Relaxed structures: Sc2ZrZn

Films of Sc2ZrZn with (110) faces were cut to different thicknesses. Each has the bulk's composition, and bare surfaces. Indices refer to the conventional cell of the ordered crystal (P4/mmm). The in-plane lattice was held at the bulk's, and all atoms relaxed.

The (110) surface of Sc2ZrZn (P4/mmm), 4.5 Å film, relaxed in r2SCAN:
8
Lattice="8.0792 0 0 0 4.5817 0 0 0 15.2607" pbc="T T F"
Sc 2.191 2.291 6.519
Sc 5.888 2.291 6.519
Zr 0 0 6.702
Zn 4.04 0 6.72
Zn 4.04 2.291 8.541
Zr 0 2.291 8.559
Sc 2.191 0 8.742
Sc 5.888 0 8.742

The (110) surface of Sc2ZrZn (P4/mmm), 4.5 Å film, relaxed in PBEsol:
8
Lattice="7.952 0 0 0 4.5215 0 0 0 15.2607" pbc="T T F"
Sc 2.131 2.261 6.499
Sc 5.821 2.261 6.499
Zr 0 0 6.716
Zn 3.976 0 6.764
Zr 0 2.261 8.545
Zn 3.976 2.261 8.497
Sc 2.131 0 8.761
Sc 5.821 0 8.761

The (110) surface of Sc2ZrZn (P4/mmm), 6.8 Å film, relaxed in r2SCAN:
12
Lattice="8.0792 0 0 0 4.5817 0 0 0 17.5213" pbc="T T F"
Zn 4.04 0 6.53
Sc 2.284 2.291 6.521
Sc 5.795 2.291 6.521
Zr 0 0 6.774
Sc 2.269 0 8.761
Sc 5.811 0 8.761
Zr 0 2.291 8.761
Zn 4.04 2.291 8.761
Zr 0 0 10.748
Zn 4.04 0 10.992
Sc 2.284 2.291 11
Sc 5.795 2.291 11

The (110) surface of Sc2ZrZn (P4/mmm), 6.8 Å film, relaxed in PBEsol:
12
Lattice="7.952 0 0 0 4.5215 0 0 0 17.5213" pbc="T T F"
Sc 2.225 2.261 6.535
Sc 5.727 2.261 6.535
Zn 3.976 0 6.561
Zr 0 0 6.792
Sc 2.221 0 8.761
Sc 5.731 0 8.761
Zr 0 2.261 8.761
Zn 3.976 2.261 8.761
Zr 0 0 10.729
Zn 3.976 0 10.96
Sc 2.225 2.261 10.986
Sc 5.727 2.261 10.986

The (110) surface of Sc2ZrZn (P4/mmm), 9.0 Å film, relaxed in r2SCAN:
16
Lattice="8.0792 0 0 0 4.5817 0 0 0 19.782" pbc="T T F"
Zn 4.04 0 6.532
Sc 2.263 2.291 6.49
Sc 5.816 2.291 6.49
Zr 0 0 6.692
Zr 0 2.291 8.65
Sc 2.272 0 8.715
Sc 5.808 0 8.715
Zn 4.04 2.291 8.677
Zr 0 0 11.132
Zn 4.04 0 11.105
Sc 2.272 2.291 11.067
Sc 5.808 2.291 11.067
Zr 0 2.291 13.09
Zn 4.04 2.291 13.25
Sc 2.263 0 13.292
Sc 5.816 0 13.292

The (110) surface of Sc2ZrZn (P4/mmm), 9.0 Å film, relaxed in PBEsol:
16
Lattice="7.952 0 0 0 4.5215 0 0 0 19.782" pbc="T T F"
Sc 2.207 2.261 6.507
Sc 5.745 2.261 6.507
Zn 3.976 0 6.571
Zr 0 0 6.749
Sc 2.223 0 8.735
Sc 5.729 0 8.735
Zr 0 2.261 8.681
Zn 3.976 2.261 8.682
Sc 2.223 2.261 11.047
Sc 5.729 2.261 11.047
Zr 0 0 11.101
Zn 3.976 0 11.1
Zr 0 2.261 13.033
Zn 3.976 2.261 13.211
Sc 2.207 0 13.275
Sc 5.745 0 13.275
